Relaxed structures: BaAu2AlSn

One point defect at a time was put into BaAu2AlSn: Sn vacancy; Sn-on-Au antisite (4-fold site). The perfect cell has 30 atoms. Its lattice was held, and the atoms relaxed.

BaAu2AlSn (P4/nmm), relaxed in r2SCAN+D3(BJ)-ATM:
{"group": "P4/nmm", "origin": 2, "cell": {"a": 4.764, "c": 10.666}, "sites": [["Al", "2c", 0.25, 0.25, 0.8955], ["Au", "2a", 0.25, 0.75, 0], ["Au", "2c", 0.25, 0.25, 0.6559], ["Ba", "2c", 0.25, 0.25, 0.2435], ["Sn", "2b", 0.25, 0.75, 0.5]]}

A neutral Sn vacancy in BaAu2AlSn (P4/nmm), 30-atom cell, relaxed in r2SCAN:
{"group": "C222", "cell": {"a": 6.768, "b": 20.305, "c": 10.71}, "sites": [["Al", "4k", 0.25, 0.25, 0.1026], ["Al", "8l", 0.2483, 0.418, 0.8947], ["Au", "2a", 0, 0, 0], ["Au", "2b", 0, 0.5, 0], ["Au", "4g", 0, 0.1649, 0], ["Au", "4g", 0, 0.3357, 0], ["Au", "4k", 0.25, 0.25, 0.3409], ["Au", "8l", 0.2308, 0.4128, 0.6554], ["Ba", "4k", 0.25, 0.25, 0.762], ["Ba", "8l", 0.2385, 0.0801, 0.253], ["Sn", "2c", 0, 0.5, 0.5], ["Sn", "4h", 0, 0.1645, 0.5], ["Sn", "4h", 0, 0.3266, 0.5]]}

A neutral Sn vacancy in BaAu2AlSn (P4/nmm), 30-atom cell, relaxed in PBEsol (doubtful: it relaxed to a cell whose proportions differ from the given one's by over 8%):
{"group": "C222", "cell": {"a": 6.681, "b": 20.039, "c": 10.663}, "sites": [["Al", "4k", 0.25, 0.25, 0.1048], ["Al", "8l", 0.2486, 0.4183, 0.8905], ["Au", "2a", 0, 0, 0], ["Au", "2b", 0, 0.5, 0], ["Au", "4g", 0, 0.1642, 0], ["Au", "4g", 0, 0.3362, 0], ["Au", "4k", 0.25, 0.25, 0.3435], ["Au", "8l", 0.2337, 0.4134, 0.6516], ["Ba", "4k", 0.25, 0.25, 0.7619], ["Ba", "8l", 0.2395, 0.0802, 0.2523], ["Sn", "2c", 0, 0.5, 0.5], ["Sn", "4h", 0, 0.1638, 0.5], ["Sn", "4h", 0, 0.3271, 0.5]]}

A neutral Sn vacancy in BaAu2AlSn (P4/nmm), 30-atom cell, relaxed in r2SCAN+D3(BJ)-ATM:
{"group": "C222", "cell": {"a": 6.738, "b": 20.213, "c": 10.666}, "sites": [["Al", "4k", 0.25, 0.25, 0.1028], ["Al", "8l", 0.2484, 0.4181, 0.8936], ["Au", "2a", 0, 0, 0], ["Au", "2b", 0, 0.5, 0], ["Au", "4g", 0, 0.1646, 0], ["Au", "4g", 0, 0.336, 0], ["Au", "4k", 0.25, 0.25, 0.341], ["Au", "8l", 0.2323, 0.4131, 0.6544], ["Ba", "4k", 0.25, 0.25, 0.7619], ["Ba", "8l", 0.2386, 0.0801, 0.2532], ["Sn", "2c", 0, 0.5, 0.5], ["Sn", "4h", 0, 0.1644, 0.5], ["Sn", "4h", 0, 0.3267, 0.5]]}

A neutral Sn-on-Au antisite (4-fold site) in BaAu2AlSn (P4/nmm), 30-atom cell, relaxed in r2SCAN:
{"group": "C222", "cell": {"a": 6.768, "b": 20.305, "c": 10.71}, "sites": [["Al", "4k", 0.25, 0.25, 0.1023], ["Al", "8l", 0.2362, 0.4153, 0.8824], ["Au", "2b", 0, 0.5, 0], ["Au", "4g", 0, 0.1635, 0], ["Au", "4g", 0, 0.334, 0], ["Au", "4k", 0.25, 0.25, 0.3404], ["Au", "8l", 0.2471, 0.4149, 0.6462], ["Ba", "4k", 0.25, 0.25, 0.7578], ["Ba", "8l", 0.2461, 0.0828, 0.2471], ["Sn", "2a", 0, 0, 0], ["Sn", "2c", 0, 0.5, 0.5], ["Sn", "2d", 0, 0, 0.5], ["Sn", "4h", 0, 0.1686, 0.5], ["Sn", "4h", 0, 0.3307, 0.5]]}

A neutral Sn-on-Au antisite (4-fold site) in BaAu2AlSn (P4/nmm), 30-atom cell, relaxed in PBEsol (doubtful: it relaxed to a cell whose proportions differ from the given one's by over 8%):
{"group": "C222", "cell": {"a": 6.681, "b": 20.039, "c": 10.663}, "sites": [["Al", "4k", 0.25, 0.25, 0.1042], ["Al", "8l", 0.235, 0.4149, 0.8812], ["Au", "2b", 0, 0.5, 0], ["Au", "4g", 0, 0.1633, 0], ["Au", "4g", 0, 0.3335, 0], ["Au", "4k", 0.25, 0.25, 0.3424], ["Au", "8l", 0.2478, 0.4152, 0.6454], ["Ba", "4k", 0.25, 0.25, 0.7579], ["Ba", "8l", 0.2457, 0.0828, 0.2466], ["Sn", "2a", 0, 0, 0], ["Sn", "2c", 0, 0.5, 0.5], ["Sn", "2d", 0, 0, 0.5], ["Sn", "4h", 0, 0.1684, 0.5], ["Sn", "4h", 0, 0.331, 0.5]]}

A neutral Sn-on-Au antisite (4-fold site) in BaAu2AlSn (P4/nmm), 30-atom cell, relaxed in r2SCAN+D3(BJ)-ATM:
{"group": "C222", "cell": {"a": 6.738, "b": 20.213, "c": 10.666}, "sites": [["Al", "4k", 0.25, 0.25, 0.1023], ["Al", "8l", 0.2363, 0.4154, 0.8821], ["Au", "2b", 0, 0.5, 0], ["Au", "4g", 0, 0.1634, 0], ["Au", "4g", 0, 0.3341, 0], ["Au", "4k", 0.25, 0.25, 0.3403], ["Au", "8l", 0.2472, 0.4149, 0.646], ["Ba", "4k", 0.25, 0.25, 0.7578], ["Ba", "8l", 0.246, 0.0828, 0.2472], ["Sn", "2a", 0, 0, 0], ["Sn", "2c", 0, 0.5, 0.5], ["Sn", "2d", 0, 0, 0.5], ["Sn", "4h", 0, 0.1686, 0.5], ["Sn", "4h", 0, 0.3307, 0.5]]}
